Crystal record: Sc2MoAlGa2 (C2/m)

Sc2MoAlGa2 was modelled from Sc2MoAl3 (R-3m) by replacing 66.7% of the Al by Ga in an ordered pattern.

r2SCAN: meta-GGA DFT (our DFT code), gave the structure
HSE06: hybrid DFT (our DFT code), relaxed for itself
PBEsol: plane-wave DFT (our DFT code), relaxed for itself
PET-OMAD-S: machine-learned potential, relaxed for itself

Computing times, on virtual CPUs of a shared AMD EPYC server
Method | k-points | One run
r2SCAN (our DFT code) | 9×9×9 | 84 s on 1 CPU
PBEsol (our DFT code) | 9×9×9 | 65 s on 1 CPU
SCAN (VASP) | 9×9×9 | not given
r2SCAN-L (VASP) | 9×9×9 | not given
HSE06 (our DFT code) | 7×7×7 | 48 s on 4 CPUs
PET-OMAD-S | n/a | under 1 s on 1 CPU
One run is the wall time to compute the 6-atom cell from scratch, at fixed geometry with those k-points, plus any analysis of its bands, orbitals and charges, which differs between methods.

HSE06 tends to make a metal's bands too wide and its moments too large, so a GGA is often nearer to measurement. The density of states is a broadened average over interpolated bands, and can be 20% or more from the value at the Fermi level itself.

{"space_group": "C2/m (No. 12)", "abc_angstrom": [9.169, 5.324, 5.296], "angles": [90, 125.09, 90], "sites": [["Ga", "4f", 0.25, 0.25, 0.5], ["Al", "2c", 0, 0, 0.5], ["Sc", "4i", 0.3691, 0, 0.1094], ["Mo", "2a", 0, 0, 0]]}

At 0 K, r2SCAN finds no imaginary vibration at the zone centre. Its r2SCAN energy of mixing from Sc2MoAl3 and Sc2MoGa3 in the R-3m structure is −8 meV/atom.

Property | r2SCAN | HSE06 | PBEsol | PET-OMAD-S
Formation energy (eV/atom) | −0.511 | −0.517 | −0.480 | −0.475
Volume per atom (Å³) | 17.63 | 17.67 | 17.30 | 17.24
Bulk modulus (GPa) | n/a | 117 | 115 | 103
Density of states within 0.4 eV of E_F (states/eV per atom) | 0.64 | 0.50 | 0.70 | n/a
Shear modulus (GPa) | n/a | 73 | 68 | 56
Debye temperature from elasticity (K) | n/a | 462 | 444 | 402

It has no band gap in r2SCAN, and the states at the Fermi level are mainly Sc d and Mo d. It has none in HSE06 either.